Crystal record: BaCa2PSb (P4mm)

The starting structure is a calculated one from the Alexandria database (agm004989475).

Structure relaxed by r2SCAN in the program VASP. Relaxed separately: the hybrid HSE06 (VASP).

Computing times, on virtual CPUs of a shared Intel Xeon server
Method | k-points | One run
r2SCAN (VASP) | 5×5×4 | not given
TASK (GPAW) | 5×5×4 | 2.6 min on 2 CPUs
DD-r2SCANH (VASP) | 3×3×2 | not given
HSE06 (VASP) | 3×3×3 | not given
One run is the wall time to compute the 5-atom cell from scratch, at fixed geometry with those k-points, plus any analysis of its bands, orbitals and charges, which differs between methods. One run of DD-r2SCANH (VASP) leaves out the run for its permittivity. Semilocal runs correct the energies, forces and stresses of HSE06 (VASP) for a coarse k-mesh, and a single run's time leaves them out.

Spin-orbit coupling is left out of the gap, though the crystal holds Sb. The formation energy's elemental references include orthorhombic P. A mobility here is the drift mobility that phonons alone allow, with no impurities, defects or alloy disorder; a Hall mobility can be 0.6 to 2 times that. It is from the Boltzmann equation at the r2SCAN geometry, with bands fitted to a separate HSE06 run and spin–orbit coupling added. The phonons and couplings are PBEsol's, as the program for them takes no meta-GGA. The phonons are adjusted to match the speeds of sound and zone-centre vibrations of r2SCAN (VASP), and PBEsol's permittivity is lowered by a rule tuned to measured ones. In tests with r2SCAN the mobility was 0.7 to 1.2 times the highest measured one for the purest crystals (Si, Ge, GaAs and InP). Across 33 crystals this ratio was typically 1.3, as it was with PBEsol, and between 0.8 and 5 in four cases out of five. A change of under about 10% can be numerical. The HSE06 k-mesh is coarse, which can put its gap about 0.05 eV off.

Band gap (eV): r2SCAN gives 1.91, HSE06 gives 2.22
Formation energy (eV/atom): r2SCAN gives −1.238, HSE06 gives −1.162
Volume per atom (Å³): r2SCAN gives 38.42, HSE06 gives 38.30
Electron mobility at 300 K (mean over directions), in cm²/(V s): r2SCAN gives 40.4

In r2SCAN the gap is indirect; the valence edge is mainly Sb p and P p; the conduction edge is mainly Ba d and Ca d. TASK in the program GPAW disagrees on the band gap, giving 2.91 eV.

At 0 K, r2SCAN finds no imaginary vibration at the zone centre.

data_BaCa2PSb
_symmetry_space_group_name_H-M 'P4mm'
_symmetry_Int_Tables_number 99
_cell_length_a 5.241
_cell_length_b 5.241
_cell_length_c 6.993
_cell_angle_alpha 90
_cell_angle_beta 90
_cell_angle_gamma 90
loop_
_atom_site_label
_atom_site_fract_x
_atom_site_fract_y
_atom_site_fract_z
P1 0 0 0.5608
Ca1 0 0.5 0.4348
Sb1 0.5 0.5 0.1578
Ba1 0 0 0